Orthorhombic RuPtCuAl3 from first principles

The starting structure is that of Al2Cu (P4/mmm), with 1/2 of the Cu replaced by Ru and 1/4 of the Al replaced by Pt in one ordered arrangement.

VASP relaxed the cell in PBEsol, with PBE PAW potentials (Al, Cu, Ru_pv, Pt), a 500 eV cutoff, Gaussian smearing of 0.1 eV. A copy was also relaxed with the machine-learned potential PET-OMAD-S.

Computing times, on virtual CPUs of a shared server
Method | k-points | One run
PBEsol (VASP) | 14×10×5 | 5.3 min on 1 CPU
PET-OMAD-S | n/a | under 1 s on 1 CPU
One run is the wall time to compute the 6-atom cell from scratch, at fixed geometry with those k-points, plus any analysis of its bands, orbitals and charges, which differs between methods.

A machine-learned potential finds that this structure, once disturbed, distorts and gains at least 335 meV per atom. The density of states is a broadened average over interpolated bands, and can be 20% or more from the value at the Fermi level itself.

The crystal is orthorhombic, Pmmm (No. 47), with a = 2.861 Å, b = 4.127 Å, c = 8.087 Å. Its sites are Al 2s (1/2, 0, 0.244), 1h (1/2, 1/2, 1/2); Cu 1a (0, 0, 0); Ru 1c (0, 0, 1/2); Pt 1f (1/2, 1/2, 0).

At 0 K, PET-OMAD-S finds it unstable, with imaginary vibration at the zone centre (down to 62i cm⁻¹).

Property | Method and value
Formation energy (eV/atom) | PBEsol gives −0.327, PET-OMAD-S gives −0.344
Volume per atom (Å³) | PBEsol gives 15.92, PET-OMAD-S gives 15.86
Density of states at E_F (states/eV per atom) | PBEsol gives 0.36

It has no band gap in PBEsol.